Mg3WNi12 (P4/mmm)

This crystal was built from Mg3WPt12 (P4/mmm) by replacing Pt by Ni.

We optimised the atoms and lattice with plane-wave r2SCAN in VASP, keeping the symmetry. We then ran PBEsol+SOC (VASP) on the result. For comparison we relaxed it with PBEsol (Quantum ESPRESSO) and the machine-learned potential SevenNet-l3i5.

Computing times, on virtual CPUs of a shared Intel Xeon server
Method | k-points | One run
r2SCAN (VASP) | 8×8×2 | not given
PBEsol (Quantum ESPRESSO) | 8×8×2 | 8.6 min on 16 CPUs
PBEsol+SOC (VASP) | 8×8×2 | not given
SevenNet-l3i5 | n/a | 1.6 s on 1 CPU
One run is the wall time to compute the 16-atom cell from scratch, at fixed geometry with those k-points, plus any analysis of its bands, orbitals and charges, which differs between methods.

The density of states is a broadened average over interpolated bands, and can be 20% or more from the value at the Fermi level itself. The spins were started parallel, and another order may lie lower.

The crystal is tetragonal (P4/mmm). Its primitive cell in POSCAR format:
Mg3WNi12
1.0
3.6048 0 0
0 3.6048 0
0 0 14.3921
Mg W Ni
3 1 12
Direct
0 0 0
0 0 0.2498
0 0 0.7502
0 0 0.5
0.5 0.5 0
0.5 0.5 0.5
0.5 0.5 0.2518
0.5 0.5 0.7482
0 0.5 0.1255
0 0.5 0.8745
0.5 0 0.1255
0.5 0 0.8745
0 0.5 0.3794
0 0.5 0.6206
0.5 0 0.3794
0.5 0 0.6206

Property | r2SCAN | PBEsol | PBEsol+SOC | SevenNet-l3i5
Formation energy (eV/atom) | −0.069 | −0.085 | n/a | −0.109
Spin moment per atom (μB) | 0.18 | 0.16 | 0.15 | n/a
Volume per atom (Å³) | 11.69 | 11.58 | n/a | 12.00
Bulk modulus (GPa) | n/a | n/a | n/a | 157
Density of states within 0.4 eV of E_F (states/eV per atom) | 0.66 | 0.96 | 0.99 | n/a

It has no band gap in r2SCAN, and the states at the Fermi level are mainly Ni d. The force field EAM disagrees on the volume per atom, giving 13.99 Å³.

At 0 K, SevenNet-l3i5 finds no imaginary vibration in a supercell of 64 atoms.